In2Sn2O5 (P-3m1)

This crystal was modelled from Sc2Zn2O5 (P-3m1; itself made from Ge2Sb2Te5 by substitution) by replacing Sc by In, then replacing Zn by Sn.

The geometry is from r2SCAN+rVV10 (VASP, 520 eV cutoff) under symmetry constraints. Single-point runs followed with the hybrid HSE06 (VASP) and revTPSS (VASP). Values from rev-vdW-DF2 (VASP) follow a separate relaxation.

Computing times, on virtual CPUs of a shared AMD EPYC server
Method | k-points | One run
r2SCAN+rVV10 (VASP) | 11×11×3 | 4.1 min on 6 CPUs
rev-vdW-DF2 (VASP) | 11×11×3 | 3.4 min on 1 CPU
revTPSS (VASP) | 11×11×3 | 8.2 min on 2 CPUs
TM (VASP) | 11×11×3 | 6.4 min on 2 CPUs
r2SCANh (VASP) | 6×6×2 | 8.6 min on 16 CPUs
HSE06 (VASP) | 6×6×2 | 18 min on 16 CPUs
One run is the wall time to compute the 9-atom cell from scratch, at fixed geometry with those k-points, plus any analysis of its bands, orbitals and charges, which differs between methods.

A machine-learned potential finds that this structure, once disturbed, distorts and gains at least 235 meV per atom.

The crystal is trigonal (P-3m1). Its primitive cell in extended XYZ format, in Å:
9
Lattice="3.3869 0 0 -1.6934 2.9331 0 0 0 13.1202" pbc="T T T"
O 0 0 0
O 1.693 0.978 9.958
O 0 1.955 3.162
O 0 1.955 7.782
O 1.693 0.978 5.338
In 0 0 8.516
In 0 0 4.604
Sn 0 1.955 11.541
Sn 1.693 0.978 1.579

In has 6 O at 2.09 to 2.43 Å; Sn has 6 O at 2.51 to 2.52 Å.

Band gap (eV): r2SCAN+rVV10 gives 0.19, HSE06 gives 0.63, rev-vdW-DF2 gives 0.00, revTPSS gives 0.00
Formation energy (eV/atom): r2SCAN+rVV10 gives −1.303, rev-vdW-DF2 gives −1.287
Volume per atom (Å³): r2SCAN+rVV10 gives 14.48, rev-vdW-DF2 gives 14.87